Relaxed structures: Ce2O3

The outermost plane of O on both faces of a (0001) film of Ce2O3 was replaced by S or Se. The film has 10 atoms in its cell. They relaxed, at the in-plane lattice that an earlier step gave it.

A (0001) film of Ce2O3, about 12 Å thick, spin-polarized, relaxed in PBEsol (VASP):
10
Lattice="3.7887 0 0 -1.8944 3.2811 0 0 0 23.1826" pbc="T T F"
O 1.894 1.094 6.504
Ce 0 2.187 7.188
O 0 0 8.621
Ce 1.894 1.094 10.067
O 0 2.187 10.747
O 1.894 1.094 12.435
Ce 0 2.187 13.116
O 0 0 14.561
Ce 1.894 1.094 15.994
O 0 2.187 16.678

A (0001) film of Ce2O3, about 12 Å thick, with S for the outermost O, spin-polarized, relaxed in PBEsol (VASP):
10
Lattice="3.7887 0 0 -1.8944 3.2811 0 0 0 23.1745" pbc="T T F"
S 1.894 1.094 5.724
Ce 0 2.187 7.229
O 0 0 8.608
Ce 1.894 1.094 10.059
O 0 2.187 10.754
O 1.894 1.094 12.421
Ce 0 2.187 13.115
O 0 0 14.567
Ce 1.894 1.094 15.946
S 0 2.187 17.451

A (0001) film of Ce2O3, about 12 Å thick, with Se for the outermost O, spin-polarized, relaxed in PBEsol (VASP):
10
Lattice="3.7887 0 0 -1.8944 3.2811 0 0 0 23.1745" pbc="T T F"
Se 1.894 1.094 5.533
Ce 0 2.187 7.248
O 0 0 8.606
Ce 1.894 1.094 10.059
O 0 2.187 10.758
O 1.894 1.094 12.417
Ce 0 2.187 13.116
O 0 0 14.568
Ce 1.894 1.094 15.927
Se 0 2.187 17.642
